InGa7Se5S3 (P3m1)

The starting structure is that of GaSe (P-6m2), with 1/8 of the Ga replaced by In and 3/8 of the Se replaced by S in one ordered arrangement.

How was it computed?
HSE06+D3: hybrid DFT (VASP), gave the structure
r2SCAN+D3(BJ): meta-GGA DFT (VASP), relaxed for itself

Computing times, on virtual CPUs of a shared Intel Xeon server
Method | k-points | One run
HSE06+D3 (VASP) | 4×4×1 | not given
r2SCAN+D3(BJ) (VASP) | 8×8×1 | not given
r2SCAN (GPAW) | 8×8×1 | 5.5 min on 6 CPUs
mTASK (VASP) | 8×8×1 | not given
HSE12s (VASP) | 5×5×1 | not given
One run is the wall time to compute the 16-atom cell from scratch, at fixed geometry with those k-points, plus any analysis of its bands, orbitals and charges, which differs between methods. Semilocal runs correct the energies, forces and stresses of HSE06+D3 (VASP) for a coarse k-mesh, and a single run's time leaves them out.

The formation energy's elemental references include the S8 molecule. HSE06+D3 (VASP): In tests on layered crystals, this functional mostly had a layer's own lattice within 1%, but put the layers 2 to 3% too far apart. The HSE06+D3 k-mesh is coarse, which can put its gap about 0.05 eV off.

Where are the atoms?
The crystal is trigonal (P3m1). Its primitive cell in POSCAR format:
InGa7Se5S3
1.0
-1.8653 3.2309 0
-1.8653 -3.2309 0
0 0 32.5635
S Ga Se In
3 7 5 1
Direct
0 0 0.4322
0.6667 0.3333 0.1744
0.6667 0.3333 0.6778
0.3333 0.6667 0.0363
0.3333 0.6667 0.4629
0 0 0.293
0.3333 0.6667 0.5382
0.3333 0.6667 0.9611
0 0 0.7085
0 0 0.7838
0 0 0.072
0.6667 0.3333 0.3289
0 0 0.9252
0 0 0.5739
0.6667 0.3333 0.8195
0 0 0.2124

What is known of its stability?
At 0 K, the machine-learned potential PET-MAD-S 1.6+D3(BJ) finds no imaginary vibration in a supercell of 64 atoms.

What does the calculation predict?
Band gap (eV): HSE06+D3 gives 1.96, r2SCAN+D3(BJ) gives 1.44
Formation energy (eV/atom): r2SCAN+D3(BJ) gives −0.711
Volume per atom (Å³): HSE06+D3 gives 24.53, r2SCAN+D3(BJ) gives 23.91

In HSE06+D3 the gap is direct; the valence edge is mainly Se p and S p. Rev-vdW-DF2 in the program VASP disagrees on the band gap, giving 0.76 eV. LDA in the program GPAW disagrees on the band gap, giving 0.88 eV.